Relaxed structures: MnCoAlSi

A uniaxial stress strained MnCoAlSi along [111]. Positive strain is tensile. The atoms and the rest of the lattice relaxed, so that the only stress is the imposed one.

MnCoAlSi (F-43m), relaxed in PBE:
{"group": "F-43m", "cell": {"a": 5.638}, "sites": [["Al", "4b", 0, 0, 0.5], ["Co", "4d", 0.25, 0.25, 0.75], ["Mn", "4c", 0.25, 0.25, 0.25], ["Si", "4a", 0, 0, 0]]}

MnCoAlSi (F-43m), -0.75% uniaxial strain along [111], relaxed in PBE:
{"group": "R3m", "cell": {"a": 3.994, "c": 9.692}, "sites": [["Al", "3a", 0, 0, 0.5001], ["Co", "3a", 0, 0, 0.7504], ["Mn", "3a", 0, 0, 0.2496], ["Si", "3a", 0, 0, 0.9998]]}

MnCoAlSi (F-43m), +0.75% uniaxial strain along [111], relaxed in PBE:
{"group": "R3m", "cell": {"a": 3.979, "c": 9.838}, "sites": [["Al", "3a", 0, 0, 0.5001], ["Co", "3a", 0, 0, 0.2504], ["Mn", "3a", 0, 0, 0.7496], ["Si", "3a", 0, 0, 0.9998]]}

MnCoAlSi (F-43m), +1.5% uniaxial strain along [111], relaxed in PBE:
{"group": "R3m", "cell": {"a": 3.971, "c": 9.911}, "sites": [["Al", "3a", 0, 0, 0.4997], ["Co", "3a", 0, 0, 0.7491], ["Mn", "3a", 0, 0, 0.2508], ["Si", "3a", 0, 0, 0.0004]]}

MnCoAlSi (F-43m), +1.5% uniaxial strain along [111], other dimensions held, relaxed in PBE:
{"group": "R3m", "cell": {"a": 3.987, "c": 9.911}, "sites": [["Al", "3a", 0, 0, 0.4998], ["Co", "3a", 0, 0, 0.7492], ["Mn", "3a", 0, 0, 0.2506], ["Si", "3a", 0, 0, 0.0003]]}
